Monoclinic Cd2Sn2AsP2Sb from first principles

Cd2Sn2AsP2Sb was built from Cd2Sn2As3Sb (C2) by replacing 66.7% of the As by P in an ordered pattern.

Method
Structure relaxed by r2SCAN in our DFT code. Relaxed separately: the hybrid HSE06 (our DFT code) and PBEsol (our DFT code).

Computing times, on virtual CPUs of a shared AMD EPYC server
Method | k-points | One run
r2SCAN (our DFT code) | 5×5×5 | 2.1 min on 1 CPU
PBEsol (our DFT code) | 5×5×5 | 67 s on 1 CPU
HSE12 (VASP) | 3×3×3 | not given
HSE06 (our DFT code) | 3×3×3 | 1.9 min on 1 CPU
One run is the wall time to compute the 8-atom cell from scratch, at fixed geometry with those k-points, plus any analysis of its bands, orbitals and charges, which differs between methods. Semilocal runs correct the energies, forces and stresses of HSE06 (our DFT code) for a coarse k-mesh, and a single run's time leaves them out.

Spin-orbit coupling is left out of the properties listed below, though the crystal holds Sb. The formation energy's elemental references include orthorhombic P. The HSE06 k-mesh is coarse, which can put its gap about 0.1 eV off.

Structure
{"space_group": "C2 (No. 5)", "abc_angstrom": [13.509, 6.085, 6.18], "angles": [90, 116.7, 90], "sites": [["As", "2b", 0, 0.2315, 0.5], ["P", "4c", 0.25, 0.2351, 0.2642], ["Cd", "4c", 0.36, 0.4996, 0.1223], ["Sn", "4c", 0.1296, 0.4773, 0.389], ["Sb", "2a", 0, 0.746, 0]]}

Cd has 1 As at 2.66, 2 P at 2.60 and 1 Sb at 2.80 Å; Sn has 1 As at 2.62, 2 P at 2.56 and 1 Sb at 2.78 Å.

Properties
Band gap (eV): r2SCAN gives 0.25, HSE06 gives 0.59, PBEsol gives 0.00
Formation energy (eV/atom): r2SCAN gives −0.135, HSE06 gives −0.133, PBEsol gives −0.044
Volume per atom (Å³): r2SCAN gives 28.36, HSE06 gives 28.34, PBEsol gives 27.84
Bulk modulus (GPa): PBEsol gives 55
Harmonic-mean electron mass (m_e): HSE06 gives 0.044
Harmonic-mean hole mass (m_e): HSE06 gives 0.10

The r2SCAN gap is so narrow that the bands may be crossed or inverted.

Stability
At 0 K, r2SCAN finds no imaginary vibration at the zone centre. Its r2SCAN energy of mixing from Cd2Sn2As3Sb and Cd2Sn2P3Sb in the C2 structure is +5 meV/atom.